Relaxed structures: KNaO

In KNaO, every Na atom was replaced by Li, Cu or Ag. Each began in the structure of KNaO, and the atoms and the lattice relaxed within its symmetry.

KLiO (F-43m), unstable to distortion according to a learned potential, relaxed in PBE (Quantum ESPRESSO):
{"group": "F-43m", "cell": {"a": 5.85}, "sites": [["K", "4c", 0.25, 0.25, 0.25], ["Li", "4d", 0.25, 0.25, 0.75], ["O", "4a", 0, 0, 0]]}

KCuO (F-43m), held on the lattice of KNaO, relaxed in PBE (Quantum ESPRESSO):
{"group": "F-43m", "cell": {"a": 6.104}, "sites": [["Cu", "4d", 0.25, 0.25, 0.75], ["K", "4c", 0.25, 0.25, 0.25], ["O", "4a", 0, 0, 0]]}
